Relaxed structures: Zr3Al2O

Films of Zr3Al2O with (001) faces were cut to different thicknesses. Each has the bulk's composition, and bare surfaces. Indices refer to the conventional cell of the ordered crystal (P4132). The in-plane lattice was held at the bulk's, and all atoms relaxed.

Zr3Al2O (P4132), relaxed in PBEsol:
{"group": "P4_132", "cell": {"a": 7.31}, "sites": [["Al", "8c", 0.0712, 0.0712, 0.0712], ["O", "4a", 0.125, 0.625, 0.875], ["Zr", "12d", 0.0441, 0.875, 0.7059]]}

Zr3Al2O (P4132), relaxed in r2SCAN+rVV10:
{"group": "P4_132", "cell": {"a": 7.352}, "sites": [["Al", "8c", 0.072, 0.072, 0.072], ["O", "4a", 0.125, 0.625, 0.875], ["Zr", "12d", 0.0445, 0.875, 0.7055]]}

The (001) surface of Zr3Al2O (P4132), 3.7 Å film, relaxed in r2SCAN:
12
Lattice="7.3681 0 0 0 7.3681 0 0 0 16.0112" pbc="T T F"
Zr 0.127 4.493 6.586
Al 4.933 6.048 6.854
Zr 2.135 6.996 7.091
O 6.663 2.736 7.34
Al 3.052 4.218 7.366
Zr 4.794 1.547 7.629
Zr 1.11 2.137 8.382
Al 6.736 6.835 8.645
O 2.979 0.949 8.671
Zr 5.819 4.056 8.92
Al 1.249 5.004 9.157
Zr 3.811 6.559 9.425

The (001) surface of Zr3Al2O (P4132), 3.7 Å film, relaxed in PBEsol:
12
Lattice="7.3096 0 0 0 7.3096 0 0 0 16.0112" pbc="T T F"
Zr 0.132 4.451 6.598
Al 4.892 6.013 6.846
Zr 2.111 6.936 7.112
O 6.601 2.709 7.317
Al 3.04 4.167 7.38
Zr 4.756 1.542 7.63
Zr 1.101 2.113 8.381
Al 6.695 6.797 8.631
O 2.946 0.946 8.694
Zr 5.766 4.029 8.899
Al 1.237 4.951 9.165
Zr 3.787 6.514 9.413

The (001) surface of Zr3Al2O (P4132), 3.7 Å film, relaxed in r2SCAN+rVV10:
12
Lattice="7.3523 0 0 0 7.3523 0 0 0 16.0112" pbc="T T F"
Zr 0.128 4.481 6.588
Al 4.925 6.036 6.849
Zr 2.124 6.981 7.086
O 6.648 2.73 7.347
Al 3.047 4.207 7.367
Zr 4.785 1.545 7.623
Zr 1.109 2.131 8.388
Al 6.723 6.821 8.645
O 2.972 0.946 8.665
Zr 5.801 4.047 8.925
Al 1.249 4.992 9.162
Zr 3.804 6.547 9.423

The (001) surface of Zr3Al2O (P4132), 5.5 Å film, relaxed in r2SCAN:
18
Lattice="7.3681 0 0 0 7.3681 0 0 0 17.8387" pbc="T T F"
Zr 0.102 4.557 6.533
Al 4.905 6.066 6.855
O 6.512 2.802 7.149
Al 2.999 4.195 7.401
Zr 2.196 6.985 7.386
Zr 4.788 1.571 7.69
Zr 0.981 2.222 8.205
Al 6.837 6.779 8.537
O 2.916 1.074 8.919
Zr 5.867 4.025 8.919
Al 1.253 4.995 9.302
Zr 4.064 6.508 9.634
Zr 3.413 2.946 10.149
Al 6.037 1.157 10.438
Zr 1.459 0.354 10.453
O 4.644 4.67 10.689
Al 0.54 3.063 10.984
Zr 6.399 5.628 11.305

The (001) surface of Zr3Al2O (P4132), 5.5 Å film, relaxed in PBEsol:
18
Lattice="7.3096 0 0 0 7.3096 0 0 0 17.8387" pbc="T T F"
Zr 0.11 4.514 6.557
Al 4.875 6.017 6.85
O 6.461 2.791 7.137
Al 2.999 4.143 7.421
Zr 2.187 6.92 7.407
Zr 4.75 1.557 7.702
Zr 0.971 2.183 8.209
Al 6.78 6.733 8.535
O 2.901 1.074 8.919
Zr 5.809 3.981 8.919
Al 1.251 4.952 9.303
Zr 4.011 6.453 9.63
Zr 3.384 2.922 10.136
Zr 1.438 0.359 10.432
Al 5.97 1.172 10.417
O 4.619 4.634 10.702
Al 0.535 3.047 10.988
Zr 6.341 5.592 11.282

The (001) surface of Zr3Al2O (P4132), 5.5 Å film, relaxed in r2SCAN+rVV10:
18
Lattice="7.3523 0 0 0 7.3523 0 0 0 17.8387" pbc="T T F"
Zr 0.105 4.546 6.532
Al 4.897 6.053 6.851
O 6.499 2.796 7.15
Al 2.997 4.183 7.401
Zr 2.189 6.971 7.383
Zr 4.776 1.569 7.688
Zr 0.978 2.215 8.209
Al 6.822 6.767 8.538
O 2.909 1.071 8.919
Zr 5.854 4.016 8.919
Al 1.252 4.984 9.301
Zr 4.053 6.492 9.63
Zr 3.407 2.938 10.151
Al 6.021 1.158 10.438
Zr 1.457 0.351 10.456
O 4.634 4.661 10.689
Al 0.539 3.059 10.988
Zr 6.384 5.619 11.306

The (001) surface of Zr3Al2O (P4132), 7.3 Å film, relaxed in r2SCAN:
24
Lattice="7.3681 0 0 0 7.3681 0 0 0 19.6662" pbc="T T F"
Zr 0.098 4.588 6.608
Al 4.925 6.061 6.802
O 6.467 2.881 7.191
Zr 2.206 6.984 7.272
Al 2.994 4.195 7.371
Zr 4.841 1.545 7.631
Zr 0.897 2.147 8.235
Al 6.837 6.782 8.55
O 2.89 0.977 8.814
Zr 5.85 4.009 9.064
Al 1.307 4.965 9.303
Zr 4.023 6.444 9.606
Zr 3.345 2.76 10.06
Al 6.061 1.281 10.363
Zr 1.518 0.324 10.602
O 4.479 4.661 10.852
Al 0.531 3.098 11.116
Zr 6.471 5.831 11.431
Zr 2.527 5.229 12.035
Al 4.374 0.511 12.295
Zr 5.162 3.3 12.394
O 0.901 6.565 12.475
Al 2.443 2.377 12.865
Zr 7.27 0.904 13.058

The (001) surface of Zr3Al2O (P4132), 7.3 Å film, relaxed in PBEsol:
24
Lattice="7.3096 0 0 0 7.3096 0 0 0 19.6662" pbc="T T F"
Zr 0.118 4.55 6.637
Al 4.895 6.009 6.808
O 6.414 2.872 7.206
Zr 2.187 6.922 7.298
Al 2.99 4.14 7.387
Zr 4.799 1.534 7.664
Zr 0.884 2.118 8.25
Al 6.79 6.736 8.547
O 2.858 0.98 8.822
Zr 5.797 3.976 9.071
Al 1.307 4.929 9.315
Zr 3.989 6.402 9.602
Zr 3.321 2.747 10.064
Al 6.002 1.274 10.351
Zr 1.513 0.321 10.595
O 4.451 4.635 10.844
Al 0.52 3.081 11.12
Zr 6.425 5.773 11.416
Zr 2.511 5.189 12.002
Al 4.32 0.485 12.279
Zr 5.122 3.267 12.368
O 0.895 6.527 12.461
Al 2.415 2.354 12.858
Zr 7.191 0.895 13.03

The (001) surface of Zr3Al2O (P4132), 7.3 Å film, relaxed in r2SCAN+rVV10:
24
Lattice="7.3523 0 0 0 7.3523 0 0 0 19.6662" pbc="T T F"
Zr 0.101 4.576 6.607
Al 4.915 6.049 6.799
O 6.452 2.875 7.196
Zr 2.197 6.971 7.271
Al 2.992 4.183 7.375
Zr 4.827 1.543 7.633
Zr 0.895 2.142 8.238
Al 6.822 6.768 8.551
O 2.883 0.975 8.816
Zr 5.838 4 9.066
Al 1.307 4.955 9.304
Zr 4.014 6.43 9.603
Zr 3.339 2.754 10.063
Al 6.045 1.278 10.362
Zr 1.515 0.324 10.6
O 4.47 4.651 10.851
Al 0.53 3.092 11.116
Zr 6.457 5.818 11.428
Zr 2.526 5.219 12.033
Al 4.36 0.507 12.292
Zr 5.155 3.294 12.395
O 0.9 6.552 12.47
Al 2.437 2.373 12.867
Zr 7.252 0.9 13.059
